Computed properties of Mn2SnMoO7 (Cm)

The starting structure is that of Mn2V2O7 (C2/m), with V replaced by equal parts of Sn and Mo in one ordered arrangement.

We optimised the atoms and lattice with plane-wave LDA in VASP, keeping the symmetry. For comparison we relaxed it with the machine-learned potential MACE-MPA-0.

Computing times, on virtual CPUs of a shared server
Method | k-points | One run
LDA (VASP) | 5×5×5 | 3.5 min on 4 CPUs
MACE-MPA-0 | n/a | under 1 s on 1 CPU
One run is the wall time to compute the 11-atom cell from scratch, at fixed geometry with those k-points, plus any analysis of its bands, orbitals and charges, which differs between methods.

The formation energy's elemental references include antiferromagnetic fcc Mn. The spins were started parallel, and another order may lie lower.

data_Mn2SnMoO7
_symmetry_space_group_name_H-M 'Cm'
_symmetry_Int_Tables_number 8
_cell_length_a 6.686
_cell_length_b 8.55
_cell_length_c 5.299
_cell_angle_alpha 90
_cell_angle_beta 104.1
_cell_angle_gamma 90
loop_
_atom_site_label
_atom_site_fract_x
_atom_site_fract_y
_atom_site_fract_z
O1 0.9835 0 0.9828
O2 0.5577 0 0.7828
O3 0.4552 0 0.2464
O4 0.2874 0.3268 0.2884
O5 0.2279 0.1903 0.6888
Mn1 0.4816 0.1873 0.5173
Mo1 0.7542 0 0.1007
Sn1 0.2556 0 0.8983

Mn has 5 O at 1.95 to 2.13 Å; Sn has 5 O at 1.95 to 2.25 Å; Mo has 5 O at 1.77 to 2.31 Å.

Property | Method and value
Band gap (eV) | LDA gives 0.26
Formation energy (eV/atom) | LDA gives −1.788
Spin moment per atom (μB) | LDA gives 0.91
Volume per atom (Å³) | LDA gives 13.35, MACE-MPA-0 gives 14.92
Bulk modulus (GPa) | MACE-MPA-0 gives 85

The LDA gap is so narrow that the bands may be crossed or inverted.

At 0 K, MACE-MPA-0 finds no imaginary vibration in a supercell of 22 atoms.